Relaxed structures: Si2P2O

Biaxial strain was applied to Si2P2O in the (001) plane. Positive strain is tensile. Indices refer to the conventional cell of the ordered crystal (Cmc21). The atoms and the rest of the lattice relaxed, so that the only stress is the imposed one.

Si2P2O (Cmc21), -2% biaxial strain in the (001) plane, relaxed in PBE (GPAW):
{"group": "Cmc2_1", "cell": {"a": 9.902, "b": 6.24, "c": 5.932}, "sites": [["O", "4a", 0, 0.258, 0.814], ["P", "8b", 0.158, 0.1779, 0.3566], ["Si", "8b", 0.1534, 0.1665, 0.74]]}

Si2P2O (Cmc21), -1% biaxial strain in the (001) plane, relaxed in PBE (GPAW):
{"group": "Cmc2_1", "cell": {"a": 10.003, "b": 6.304, "c": 5.922}, "sites": [["O", "4a", 0, 0.2514, 0.187], ["P", "8b", 0.1602, 0.1766, 0.6433], ["Si", "8b", 0.1533, 0.1651, 0.2595]]}

Si2P2O (Cmc21), +1% biaxial strain in the (001) plane, relaxed in PBE (GPAW):
{"group": "Cmc2_1", "cell": {"a": 10.205, "b": 6.431, "c": 5.902}, "sites": [["O", "4a", 0, 0.2383, 0.1894], ["P", "8b", 0.1648, 0.174, 0.6431], ["Si", "8b", 0.1529, 0.1622, 0.2586]]}

Si2P2O (Cmc21), +2% biaxial strain in the (001) plane, relaxed in PBE (GPAW):
{"group": "Cmc2_1", "cell": {"a": 10.306, "b": 6.495, "c": 5.893}, "sites": [["O", "4a", 0, 0.2321, 0.8091], ["P", "8b", 0.1671, 0.1725, 0.3572], ["Si", "8b", 0.1527, 0.1609, 0.7419]]}

Si2P2O (Cmc21), +2% biaxial strain in the (001) plane, other dimensions held, relaxed in PBE (GPAW):
{"group": "Cmc2_1", "cell": {"a": 10.306, "b": 6.495, "c": 5.912}, "sites": [["O", "4a", 0, 0.2321, 0.8081], ["P", "8b", 0.1674, 0.1721, 0.3579], ["Si", "8b", 0.1528, 0.161, 0.7417]]}
